Relaxed structures: AgInSTe

Films of AgInSTe with (010) faces were cut to different thicknesses. Each has the bulk's composition, and bare surfaces. Indices refer to the conventional cell of the ordered crystal (Cc). On the tetragonal axes of the simpler crystal in which Ag and In aren't told apart, (010) is of the type {110}. The in-plane lattice was held at the bulk's, and all atoms relaxed.

AgInSTe (Cc), relaxed in PBEsol (VASP):
{"group": "Cc", "cell": {"a": 8.633, "b": 8.647, "c": 7.318, "beta": 124.83}, "sites": [["Ag", "4a", 0.5, 0.3477, 0.5005], ["In", "4a", 0.4632, 0.1126, 0.0006], ["S", "4a", 0.3515, 0.1198, 0.2497], ["Te", "4a", 0.357, 0.3832, 0.7514]]}

AgInSTe (Cc), relaxed in r2SCAN (VASP):
{"group": "Cc", "cell": {"a": 8.748, "b": 8.774, "c": 7.361, "beta": 124.99}, "sites": [["Ag", "4a", 0.4991, 0.3469, 0.5004], ["In", "4a", 0.4641, 0.1128, 0.0005], ["S", "4a", 0.3542, 0.1155, 0.2489], ["Te", "4a", 0.3543, 0.3808, 0.7524]]}

The (010) surface of AgInSTe (Cc), 4.3 Å film, relaxed in HSE06 (VASP):
8
Lattice="7.5513 0.0623 0 -2.3013 6.9907 0 0 0 15.3773" pbc="T T F"
S 3.146 6.209 6.335
Te 0.255 2.658 6.402
In 2.48 4.09 7.198
Ag 5.187 6.976 7.466
Ag 1.412 6.944 7.911
In -1.296 4.058 8.18
Te 4.03 2.689 8.975
S -0.629 6.178 9.043

The (010) surface of AgInSTe (Cc), 4.3 Å film, relaxed in PBEsol (VASP):
8
Lattice="7.4772 -0.0001 0 -2.336 6.9349 0 0 0 15.3773" pbc="T T F"
S 3.132 6.172 6.339
Te 0.173 2.576 6.436
In 2.352 4.073 7.244
Ag 5.139 6.808 7.49
Ag 1.4 6.808 7.887
In 6.091 4.073 8.134
Te 3.912 2.576 8.941
S -0.606 6.172 9.038

The (010) surface of AgInSTe (Cc), 4.3 Å film, relaxed in r2SCAN (VASP):
8
Lattice="7.5409 0.0351 0 -2.3233 6.9864 0 0 0 15.3773" pbc="T T F"
S 3.163 6.22 6.314
Te 0.215 2.645 6.417
In 2.421 4.113 7.22
Ag 5.183 6.878 7.492
Ag 1.412 6.861 7.885
In -1.35 4.096 8.157
Te 3.986 2.662 8.96
S -0.608 6.203 9.064

The (010) surface of AgInSTe (Cc), 8.6 Å film, relaxed in HSE06 (VASP):
16
Lattice="7.5513 0.0623 0 -2.3013 6.9907 0 0 0 19.7015" pbc="T T F"
S 2.947 6.275 6.223
Te 0.185 2.817 6.427
In 2.543 4.111 7.067
Ag 7.35 0.16 7.186
Ag 1.622 6.912 8.261
In -0.923 3.668 8.828
Te 4.02 2.687 8.896
S -0.858 6.182 8.879
S 0.292 2.687 10.822
Te 2.869 6.182 10.805
In 0.228 0.173 10.873
Ag 2.773 3.417 11.441
Ag 6.199 3.655 12.515
In 3.693 0.616 12.635
Te -0.965 6.312 13.274
S 4.097 2.779 13.478

The (010) surface of AgInSTe (Cc), 8.6 Å film, relaxed in PBEsol (VASP):
16
Lattice="7.4772 -0.0001 0 -2.336 6.9349 0 0 0 19.7015" pbc="T T F"
S 2.887 6.24 6.255
Te 0.13 2.742 6.481
In 2.453 4.087 7.163
Ag 7.251 0.104 7.303
Ag 1.602 6.773 8.298
S -0.858 6.164 8.835
Te 3.933 2.568 8.938
In -0.945 3.645 8.873
In 0.223 0.178 10.828
Te 2.765 6.035 10.764
S 0.31 2.697 10.867
Ag 2.77 3.305 11.404
Ag 6.083 3.571 12.398
In 3.621 0.62 12.538
Te -1.038 6.21 13.221
S 4.055 2.773 13.446

The (010) surface of AgInSTe (Cc), 8.6 Å film, relaxed in r2SCAN (VASP):
16
Lattice="7.5409 0.0351 0 -2.3233 6.9864 0 0 0 19.7015" pbc="T T F"
S 2.936 6.286 6.212
Te 0.158 2.794 6.427
In 2.501 4.124 7.085
Ag 7.32 0.13 7.258
Ag 1.639 6.852 8.274
In -0.94 3.668 8.832
Te 3.988 2.647 8.89
S -0.857 6.191 8.875
S 0.305 2.698 10.827
Te 2.827 6.14 10.811
In 0.222 0.175 10.87
Ag 2.8 3.358 11.427
Ag 6.159 3.623 12.444
In 3.662 0.631 12.616
Te -1.003 6.287 13.275
S 4.097 2.792 13.489

The (010) surface of AgInSTe (Cc), 13.0 Å film, relaxed in HSE06 (VASP):
24
Lattice="7.5513 0.0623 0 -2.3013 6.9907 0 0 0 24.0256" pbc="T T F"
S 2.924 6.308 6.217
Te 0.157 2.838 6.385
In 2.515 4.13 7.017
Ag 7.338 0.188 7.161
Ag 1.591 6.911 8.251
Te 3.996 2.69 8.821
In -0.962 3.678 8.788
S -0.866 6.192 8.841
In 0.254 0.208 10.828
S 0.221 2.712 10.792
Te 2.867 6.311 10.832
Ag 2.67 3.525 11.185
Ag -1.106 3.494 12.84
In 4.029 0.239 13.198
S 3.996 2.743 13.234
Te -0.908 6.28 13.194
Te 0.221 2.659 15.205
In 2.813 3.71 15.237
S 2.91 6.223 15.185
Ag -2.185 6.879 15.774
Ag 3.563 0.157 16.865
In -1.261 4.099 17.009
Te 3.932 2.869 17.64
S -0.852 6.277 17.809

The (010) surface of AgInSTe (Cc), 13.0 Å film, relaxed in PBEsol (VASP):
24
Lattice="7.4772 -0.0001 0 -2.336 6.9349 0 0 0 24.0256" pbc="T T F"
S 2.887 6.266 6.294
Te 0.103 2.762 6.465
In 2.428 4.098 7.152
Ag 7.259 0.134 7.326
Ag 1.561 6.779 8.3
Te 3.896 2.569 8.909
In -1.003 3.647 8.851
S -0.857 6.167 8.853
In 0.265 0.223 10.84
Te 2.772 6.188 10.815
S 0.202 2.728 10.868
Ag 2.593 3.457 11.193
Ag -1.146 3.457 12.833
In 4.004 0.223 13.185
S 3.941 2.728 13.158
Te -0.966 6.188 13.211
Te 0.157 2.569 15.117
In 2.736 3.647 15.175
S 2.882 6.167 15.172
Ag -2.177 6.779 15.725
Ag 3.521 0.134 16.7
In -1.31 4.098 16.873
Te 3.842 2.762 17.561
S -0.852 6.266 17.732

The (010) surface of AgInSTe (Cc), 13.0 Å film, relaxed in r2SCAN (VASP):
24
Lattice="7.5409 0.0351 0 -2.3233 6.9864 0 0 0 24.0256" pbc="T T F"
S 2.925 6.312 6.205
Te 0.128 2.815 6.385
In 2.473 4.14 7.041
Ag 7.318 0.16 7.237
Ag 1.604 6.865 8.244
Te 3.952 2.654 8.834
In -0.99 3.673 8.789
S -0.855 6.197 8.84
In 0.263 0.214 10.826
S 0.211 2.724 10.803
Te 2.836 6.275 10.823
Ag 2.644 3.498 11.201
Ag -1.127 3.48 12.825
In 4.033 0.231 13.199
S 3.981 2.741 13.223
Te -0.934 6.257 13.203
Te 0.182 2.637 15.192
In 2.781 3.691 15.237
S 2.915 6.215 15.186
Ag -2.166 6.848 15.781
Ag 3.547 0.142 16.788
In -1.297 4.122 16.984
Te 3.899 2.832 17.64
S -0.845 6.295 17.82
